Relaxed structures: MgHg2Se3

Films of MgHg2Se3 were cut with (010) or (100) faces. Each has the bulk's composition, and bare surfaces. Indices refer to the conventional cell of the ordered crystal (Imm2). On the cubic axes of the simpler crystal in which Mg and Hg aren't told apart, (010) is of the type {110} and (100) is of the type {110}. The in-plane lattice was held at the bulk's, and all atoms relaxed.

MgHg2Se3 (Imm2), relaxed in r2SCAN+D3(BJ):
{"group": "Imm2", "cell": {"a": 4.314, "b": 12.86, "c": 6.037}, "sites": [["Hg", "4d", 0, 0.3345, 0.9954], ["Mg", "2a", 0, 0, 0.0009], ["Se", "2b", 0, 0.5, 0.7292], ["Se", "4d", 0, 0.1618, 0.7534]]}

The (010) surface of MgHg2Se3 (Imm2), 12.9 Å film, relaxed in HSE06:
12
Lattice="6.0761 0 0 0 4.3335 0 0 0 23.6824" pbc="T T F"
Se 1.548 2.167 6.34
Hg 0.33 0 7.04
Mg 2.949 2.167 8.488
Se 4.348 0 8.667
Se 1.446 2.167 10.641
Hg 5.953 0 10.855
Hg 2.915 2.167 12.828
Se 4.484 0 13.041
Se 1.31 2.167 15.015
Mg 5.987 0 15.194
Hg 3.368 2.167 16.642
Se 4.586 0 17.342

The (010) surface of MgHg2Se3 (Imm2), 12.9 Å film, relaxed in PBEsol:
12
Lattice="6.0297 0 0 0 4.3165 0 0 0 23.6824" pbc="T T F"
Se 1.525 2.158 6.35
Hg 0.342 0 7.112
Mg 2.92 2.158 8.496
Se 4.309 0 8.708
Se 1.431 2.158 10.647
Hg 5.921 0 10.871
Hg 2.906 2.158 12.811
Se 4.445 0 13.036
Se 1.295 2.158 14.974
Mg 5.935 0 15.186
Hg 3.357 2.158 16.57
Se 4.539 0 17.332

The (010) surface of MgHg2Se3 (Imm2), 12.9 Å film, relaxed in r2SCAN:
12
Lattice="6.075 0 0 0 4.3358 0 0 0 23.6824" pbc="T T F"
Se 1.55 2.168 6.34
Hg 0.342 0 7.079
Mg 2.956 2.168 8.48
Se 4.334 0 8.684
Se 1.441 2.168 10.62
Hg 5.948 0 10.88
Hg 2.911 2.168 12.803
Se 4.478 0 13.063
Se 1.296 2.168 14.998
Mg 5.993 0 15.202
Hg 3.38 2.168 16.604
Se 4.588 0 17.343

The (010) surface of MgHg2Se3 (Imm2), 12.9 Å film, relaxed in r2SCAN+D3(BJ):
12
Lattice="6.0372 0 0 0 4.314 0 0 0 23.6824" pbc="T T F"
Se 1.545 2.157 6.343
Hg 0.336 0 7.105
Mg 2.938 2.157 8.481
Se 4.305 0 8.712
Se 1.431 2.157 10.612
Hg 5.914 0 10.902
Hg 2.895 2.157 12.78
Se 4.45 0 13.071
Se 1.286 2.157 14.97
Mg 5.957 0 15.201
Hg 3.354 2.157 16.578
Se 4.563 0 17.339

The (100) surface of MgHg2Se3 (Imm2), 10.8 Å film, relaxed in r2SCAN+D3(BJ):
30
Lattice="6.0372 0 0 0 12.8594 0 0 0 21.6329" pbc="T T F"
Se 1.507 4.341 6.244
Se 1.507 8.518 6.244
Se 1.352 0 6.392
Hg 2.654 2.135 7.035
Mg 2.704 6.43 6.978
Hg 2.654 10.724 7.035
Hg 0.176 4.328 8.502
Hg 0.176 8.532 8.502
Mg 0.083 0 8.619
Se 4.674 2.124 8.684
Se 4.531 6.43 8.691
Se 4.674 10.735 8.684
Se 1.468 0 10.816
Hg 3.063 2.165 10.816
Se 1.572 4.373 10.816
Mg 3.131 6.43 10.816
Se 1.572 8.486 10.816
Hg 3.063 10.694 10.816
Se 4.674 2.124 12.949
Se 4.531 6.43 12.942
Se 4.674 10.735 12.949
Mg 0.083 0 13.014
Hg 0.176 4.328 13.131
Hg 0.176 8.532 13.131
Hg 2.654 2.135 14.598
Hg 2.654 10.724 14.598
Mg 2.704 6.43 14.655
Se 1.352 0 15.241
Se 1.507 4.341 15.389
Se 1.507 8.518 15.389
